Monoclinic BiMn5Co2O12 from first principles

The starting structure is that of BiMn7O12 (C2/m), with the Mn on one of its sites replaced by Co.

VASP relaxed the atoms and the lattice in PBE+U, with PBE PAW potentials (O, Mn_pv, Co, Bi), a 520 eV cutoff, Gaussian smearing of 0.05 eV, U = 3.9 eV on Mn d, U = 3.32 eV on Co d and 5×5×4 k-points along the computed cell's own vectors. r2SCAN was run once at that geometry, with no U, from the same starting spins. The spins are collinear and spin–orbit coupling is left out, so no moment has an orbital part. An atom's moment is the part within a sphere round it, so the atoms' moments needn't add up to the cell's. In a test, such moments on V to Ni lay typically 0.2 to 0.4 μB from measured ordered moments. In a test, a search of spin orders like the one below ended with antiparallel spins for three in four known antiferromagnets, and with parallel ones for seven in eight ferromagnets.

Computing times, on virtual CPUs of a shared Intel Xeon server
Method | k-points | Work | Runs | Total CPU time
PBE+U (VASP) | 5×5×4 | 1 cell of 20 atoms, relaxed | 17 | 34 h
r2SCAN (VASP) | 5×5×4 | 1 cell of 20 atoms, fixed geometry | 1 | 2 h
A total includes any relaxation, mostly from another method's geometry, and further runs for band edges, spin states, other properties or references, whose cells and meshes can differ.

A machine-learned potential finds that the relaxed structure, once disturbed, distorts and gains about 5 meV per atom or more. In a metal, r2SCAN tends to overstate moments. The PBE+U formation energy is against the pure elements, each relaxed by the same method but with no U on Mn or Co. It includes the fitted corrections of Wang et al. (2021) that the Materials Project uses: −0.687 eV for each O, −1.668 eV for each Mn and −1.638 eV for each Co. In a test on known compounds, such values lay typically 0.05 eV per atom from measured enthalpies, and over 0.18 in one case of ten. It doesn't show whether the crystal is stable against other compounds.

The crystal is monoclinic, C2/m (No. 12), with a = 10.596 Å, b = 7.452 Å, c = 7.512 Å, β = 134.8°. These and the sites are of the conventional cell, and the computed one has 20 atoms.

Element | Site | Position | Spin moment in PBE+U (μB) | Spin moment in r2SCAN (μB)
O | 8j | 0.3093, 0.1776, 0.3168 | −0.05 | 0.03
O | 4i | 0.8214, 0, 0.1320 | −0.04 | 0.04
O | 4i | 0.1746, 0, 0.4803 | −0.09 | −0.02
O | 8j | 0.0086, 0.3080, 0.1849 | −0.05 | 0.02
Mn | 2c | 0, 0, 1/2 | 4.00 | 3.86
Mn | 2d | 0, 1/2, 1/2 | 3.98 | 3.84
Mn | 2b | 0, 1/2, 0 | 3.98 | 3.84
Mn | 4f | 1/4, 1/4, 1/2 | 3.55 | 3.30
Co | 4e | 1/4, 1/4, 0 | 2.46 | 2.40
Bi | 2a | 0, 0, 0 | 0.06 | 0.06

Property | Method and value
Net spin moment of the 20-atom cell | PBE+U gives 24.00 μB, r2SCAN gives 24.00 μB
Formation energy | PBE+U gives −1.765 eV/atom
Volume | PBE+U gives 10.52 Å³ per atom

In PBE+U the state given has parallel spins, and no gap or one of under 0.1 eV. Its spins started with sizes of 5 μB on Mn and 4 μB on Co. The crystal was first relaxed from a start with parallel spins, and two other patterns of signs were then tried at that geometry. The first state is the one given. The nearest other had antiparallel spins that cancel, and lay 42 meV per atom of Co or Mn above it. An order that wasn't tried may lie lower. The same was done from low starting moments on Co, which ended 31 meV per atom higher, with up to 0.2 μB on Co. The relaxation kept the symmetry of the atoms and their starting spins. Any distortions of under 0.02 Å were then averaged out.